Relaxed structures: ScZr2Co

The outermost plane of Co on both faces of a (100) film of ScZr2Co was replaced by Fe, Ni or Ir. The film has 24 atoms in its cell. They relaxed, at the in-plane lattice that an earlier step gave it.

A (100) film of ScZr2Co, about 9 Å thick (on the ordered crystal's own axes), relaxed in PBEsol:
24
Lattice="8.9165 0 0 0 5.6715 0 0 0 21.3305" pbc="T T F"
Zr 0.457 3.699 6.619
Zr 4.001 3.699 6.619
Co 6.687 2.518 6.876
Sc 2.229 0.722 7.427
Sc 6.687 4.794 7.857
Co 2.229 3.213 8.1
Zr 5.067 1.884 8.641
Zr 8.308 1.884 8.641
Zr 0.558 4.696 9.556
Zr 3.9 4.696 9.556
Co 6.687 0.464 9.98
Sc 2.229 1.984 10.345
Sc 6.687 3.688 10.986
Co 2.229 5.208 11.351
Zr 5.017 0.976 11.775
Zr 8.358 0.976 11.775
Zr 0.609 3.787 12.69
Zr 3.85 3.787 12.69
Co 6.687 2.459 13.23
Sc 2.229 0.878 13.474
Sc 6.687 4.95 13.904
Co 2.229 3.154 14.454
Zr 4.915 1.973 14.711
Zr 8.459 1.973 14.711

A (100) film of ScZr2Co, about 9 Å thick (on the ordered crystal's own axes), relaxed in r2SCAN:
24
Lattice="8.9165 0 0 0 5.6715 0 0 0 21.3305" pbc="T T F"
Zr 0.452 3.717 6.545
Zr 4.006 3.717 6.545
Co 6.687 2.478 6.768
Sc 2.229 0.729 7.36
Sc 6.687 4.745 7.835
Co 2.229 3.214 8.03
Zr 5.081 1.848 8.562
Zr 8.293 1.848 8.562
Zr 0.564 4.652 9.551
Zr 3.894 4.652 9.551
Co 6.687 0.456 9.976
Sc 2.229 1.985 10.329
Sc 6.687 3.686 11.002
Co 2.229 5.216 11.355
Zr 5.022 1.019 11.78
Zr 8.352 1.019 11.78
Zr 0.623 3.823 12.769
Zr 3.835 3.823 12.769
Co 6.687 2.458 13.3
Sc 2.229 0.927 13.496
Sc 6.687 4.943 13.971
Co 2.229 3.193 14.563
Zr 4.91 1.954 14.786
Zr 8.465 1.954 14.786

A (100) film of ScZr2Co, about 9 Å thick (on the ordered crystal's own axes), with Fe for the outermost Co, spin-polarized, relaxed in PBEsol:
24
Lattice="8.9165 0 0 0 5.6715 0 0 0 21.0915" pbc="T T F"
Zr 0.429 3.705 6.488
Zr 4.029 3.705 6.488
Fe 6.687 2.561 6.859
Sc 2.229 0.748 7.283
Sc 6.687 4.919 7.704
Co 2.229 3.249 7.967
Zr 5.044 1.889 8.561
Zr 8.33 1.889 8.561
Zr 0.567 4.716 9.422
Zr 3.891 4.716 9.422
Co 6.687 0.438 9.882
Sc 2.229 1.988 10.23
Sc 6.687 3.683 10.861
Co 2.229 5.234 11.21
Zr 5.025 0.956 11.67
Zr 8.349 0.956 11.67
Zr 0.586 3.782 12.53
Zr 3.872 3.782 12.53
Co 6.687 2.423 13.125
Sc 2.229 0.752 13.387
Sc 6.687 4.924 13.808
Fe 2.229 3.111 14.232
Zr 4.887 1.966 14.603
Zr 8.487 1.966 14.603

A (100) film of ScZr2Co, about 9 Å thick (on the ordered crystal's own axes), with Fe for the outermost Co, spin-polarized, relaxed in r2SCAN (doubtful):
24
Lattice="8.9165 0 0 0 5.6715 0 0 0 21.0915" pbc="T T F"
Zr 0.483 3.775 6.424
Zr 3.975 3.775 6.424
Fe 6.687 2.311 6.462
Sc 2.229 0.798 7.241
Sc 6.687 4.845 7.703
Co 2.229 3.296 7.943
Zr 5.051 1.861 8.477
Zr 8.323 1.861 8.477
Zr 0.562 4.678 9.423
Zr 3.896 4.678 9.423
Co 6.687 0.423 9.841
Sc 2.229 1.99 10.227
Sc 6.687 3.681 10.864
Co 2.229 5.248 11.251
Zr 5.02 0.994 11.669
Zr 8.355 0.994 11.669
Zr 0.593 3.81 12.615
Zr 3.865 3.81 12.615
Co 6.687 2.375 13.148
Sc 2.229 0.826 13.388
Sc 6.687 4.874 13.85
Fe 2.229 3.36 14.629
Zr 4.941 1.896 14.667
Zr 8.434 1.896 14.667

A (100) film of ScZr2Co, about 9 Å thick (on the ordered crystal's own axes), with Ni for the outermost Co, relaxed in PBEsol:
24
Lattice="8.9165 0 0 0 5.6715 0 0 0 21.0915" pbc="T T F"
Zr 0.491 3.674 6.512
Zr 3.967 3.674 6.512
Ni 6.687 2.456 6.671
Sc 2.229 0.709 7.332
Sc 6.687 4.803 7.737
Co 2.229 3.215 8.009
Zr 5.049 1.889 8.544
Zr 8.326 1.889 8.544
Zr 0.543 4.702 9.436
Zr 3.915 4.702 9.436
Co 6.687 0.478 9.827
Sc 2.229 1.961 10.246
Sc 6.687 3.711 10.846
Co 2.229 5.194 11.264
Zr 5.002 0.97 11.656
Zr 8.373 0.97 11.656
Zr 0.591 3.782 12.548
Zr 3.868 3.782 12.548
Co 6.687 2.456 13.083
Sc 2.229 0.869 13.355
Sc 6.687 4.963 13.759
Ni 2.229 3.215 14.42
Zr 4.95 1.997 14.58
Zr 8.425 1.997 14.58

A (100) film of ScZr2Co, about 9 Å thick (on the ordered crystal's own axes), with Ni for the outermost Co, relaxed in r2SCAN:
24
Lattice="8.9165 0 0 0 5.6715 0 0 0 21.0915" pbc="T T F"
Zr 0.483 3.697 6.437
Zr 3.976 3.697 6.437
Ni 6.687 2.418 6.563
Sc 2.229 0.716 7.272
Sc 6.687 4.762 7.709
Co 2.229 3.215 7.935
Zr 5.065 1.85 8.469
Zr 8.31 1.85 8.469
Zr 0.55 4.655 9.428
Zr 3.908 4.655 9.428
Co 6.687 0.472 9.818
Sc 2.229 1.965 10.229
Sc 6.687 3.706 10.862
Co 2.229 5.2 11.273
Zr 5.008 1.017 11.664
Zr 8.366 1.017 11.664
Zr 0.606 3.822 12.623
Zr 3.852 3.822 12.623
Co 6.687 2.457 13.157
Sc 2.229 0.909 13.383
Sc 6.687 4.955 13.819
Ni 2.229 3.254 14.528
Zr 4.941 1.975 14.654
Zr 8.434 1.975 14.654

A (100) film of ScZr2Co, about 9 Å thick (on the ordered crystal's own axes), with Ir for the outermost Co, spin-polarized, relaxed in PBEsol:
24
Lattice="8.9165 0 0 0 5.6715 0 0 0 21.0915" pbc="T T F"
Zr 0.454 3.703 6.468
Zr 4.004 3.703 6.468
Ir 6.687 2.491 6.622
Sc 2.229 0.742 7.3
Sc 6.687 4.826 7.712
Co 2.229 3.225 7.966
Zr 5.053 1.897 8.532
Zr 8.322 1.897 8.532
Zr 0.556 4.708 9.419
Zr 3.902 4.708 9.419
Co 6.687 0.48 9.871
Sc 2.229 1.99 10.22
Sc 6.687 3.682 10.871
Co 2.229 5.191 11.22
Zr 5.014 0.964 11.672
Zr 8.36 0.964 11.672
Zr 0.595 3.775 12.559
Zr 3.863 3.775 12.559
Co 6.687 2.446 13.126
Sc 2.229 0.846 13.379
Sc 6.687 4.93 13.792
Ir 2.229 3.18 14.47
Zr 4.912 1.969 14.624
Zr 8.463 1.969 14.624

A (100) film of ScZr2Co, about 9 Å thick (on the ordered crystal's own axes), with Ir for the outermost Co, spin-polarized, relaxed in r2SCAN:
24
Lattice="8.9165 0 0 0 5.6715 0 0 0 21.0915" pbc="T T F"
Zr 0.459 3.726 6.395
Zr 4 3.726 6.395
Ir 6.687 2.457 6.516
Sc 2.229 0.743 7.233
Sc 6.687 4.763 7.687
Co 2.229 3.232 7.902
Zr 5.067 1.851 8.453
Zr 8.308 1.851 8.453
Zr 0.562 4.657 9.411
Zr 3.896 4.657 9.411
Co 6.687 0.467 9.86
Sc 2.229 1.988 10.21
Sc 6.687 3.683 10.882
Co 2.229 5.204 11.231
Zr 5.021 1.015 11.68
Zr 8.354 1.015 11.68
Zr 0.609 3.821 12.639
Zr 3.85 3.821 12.639
Co 6.687 2.44 13.19
Sc 2.229 0.909 13.405
Sc 6.687 4.928 13.859
Ir 2.229 3.214 14.576
Zr 4.917 1.946 14.697
Zr 8.458 1.946 14.697
